Relaxed structures: Cd5Zn2Se2Te5

In Cd5Zn2Se2Te5, one Te atom in 15 (site 1 of 5) was replaced by S or Sb. All runs used one cell of 42 atoms, in which the atoms and the lattice relaxed.

Cd5Zn2Se2Te5 (R3m), relaxed in PBEsol (GPAW):
{"group": "R3m", "cell": {"a": 4.407, "c": 75.931}, "sites": [["Cd", "3a", 0, 0, 0.0018], ["Cd", "3a", 0, 0, 0.2845], ["Cd", "3a", 0, 0, 0.4309], ["Cd", "3a", 0, 0, 0.7191], ["Cd", "3a", 0, 0, 0.8553], ["Se", "3a", 0, 0, 0.4656], ["Se", "3a", 0, 0, 0.7536], ["Te", "3a", 0, 0, 0.0384], ["Te", "3a", 0, 0, 0.1747], ["Te", "3a", 0, 0, 0.321], ["Te", "3a", 0, 0, 0.6037], ["Te", "3a", 0, 0, 0.892], ["Zn", "3a", 0, 0, 0.1402], ["Zn", "3a", 0, 0, 0.5692]]}

S substituting for Te (site 1 of 5) in Cd5Zn2Se2Te5 (R3m), 1 in 15, relaxed in PBEsol (GPAW):
42
Lattice="0.0001 7.5944 0 6.5771 3.7973 0 -2.1923 -1.2658 -25.1764" pbc="T T T"
Te 2.192 3.858 -24.329
Te 0.053 7.564 -24.329
Te 4.331 7.564 -24.328
Cd 2.193 3.827 -21.555
Cd 0.026 7.58 -21.555
Cd 4.36 7.58 -21.553
Te 2.192 1.288 -20.467
Te -0.018 5.052 -20.467
Te 4.404 5.052 -20.467
Zn 2.192 1.27 -17.849
Zn -0.003 5.061 -17.849
Zn 4.389 5.061 -17.849
Te 0 2.532 -17.029
Te 4.385 2.531 -17.029
Te 2.193 6.329 -17.045
Cd 2.195 6.33 -14.26
Cd -0.002 2.533 -14.247
Cd 4.385 10.124 -14.247
Te 2.192 3.8 -13.172
Te 0.003 7.593 -13.172
Te 4.382 7.593 -13.162
Zn 2.193 3.798 -10.552
Zn 0.001 7.594 -10.552
Zn 4.384 7.594 -10.54
Se 2.187 1.27 -9.94
Se 0.005 5.066 -9.94
Se 4.385 5.056 -9.94
Cd 2.18 1.273 -7.301
Cd 4.385 5.049 -7.301
Cd 0.012 5.07 -7.301
Se -0.02 2.543 -6.479
Se 2.212 6.34 -6.479
Se 4.385 10.103 -6.479
Cd -0.147 2.616 -3.853
Cd 2.339 6.413 -3.854
Cd 4.385 9.956 -3.853
Te 0 0 -2.917
Te 2.192 3.797 -2.917
S 4.384 7.594 -2.944
Cd 4.385 7.594 -0.421
Cd 0 0 -0.149
Cd 2.192 3.797 -0.149

S substituting for Te (site 1 of 5) in Cd5Zn2Se2Te5 (R3m), 1 in 15, relaxed in r2SCAN (VASP):
42
Lattice="-0.0003 7.6778 0.0005 6.6486 3.8386 0.0011 -2.2193 -1.2813 -25.4901" pbc="T T T"
Te 2.22 3.901 -24.629
Te 4.384 7.65 -24.627
Te 0.056 7.65 -24.629
Cd 2.222 3.869 -21.815
Cd 0.029 7.668 -21.815
Cd 4.414 7.667 -21.814
Te 2.22 1.302 -20.706
Te -0.013 5.111 -20.708
Te 4.454 5.111 -20.706
Zn 2.207 1.277 -18.063
Zn -0.015 5.11 -18.065
Zn 4.426 5.111 -18.062
Te 2.207 6.393 -17.252
Te -0.009 2.555 -17.238
Te 4.424 2.554 -17.238
Cd -0.004 2.561 -14.419
Cd 2.218 6.399 -14.432
Cd 4.431 10.232 -14.418
Te 2.214 3.84 -13.327
Te 0 7.676 -13.327
Te 4.428 7.675 -13.312
Zn 2.198 3.829 -10.692
Zn -0.018 7.666 -10.692
Zn 4.411 7.665 -10.672
Se 2.197 1.276 -10.063
Se -0.008 5.114 -10.064
Se 4.419 5.103 -10.063
Cd 2.204 1.288 -7.4
Cd 0.014 5.127 -7.401
Cd 4.433 5.103 -7.399
Se -0.021 2.572 -6.568
Se 2.239 6.411 -6.568
Se 4.433 10.212 -6.567
Cd -0.145 2.649 -3.915
Cd 2.372 6.488 -3.915
Cd 4.437 10.066 -3.914
Te 0.005 0.003 -2.962
Te 2.221 3.842 -2.961
S 4.437 7.681 -2.984
Cd 4.44 7.682 -0.426
Cd 0.007 0.004 -0.157
Cd 2.223 3.843 -0.156
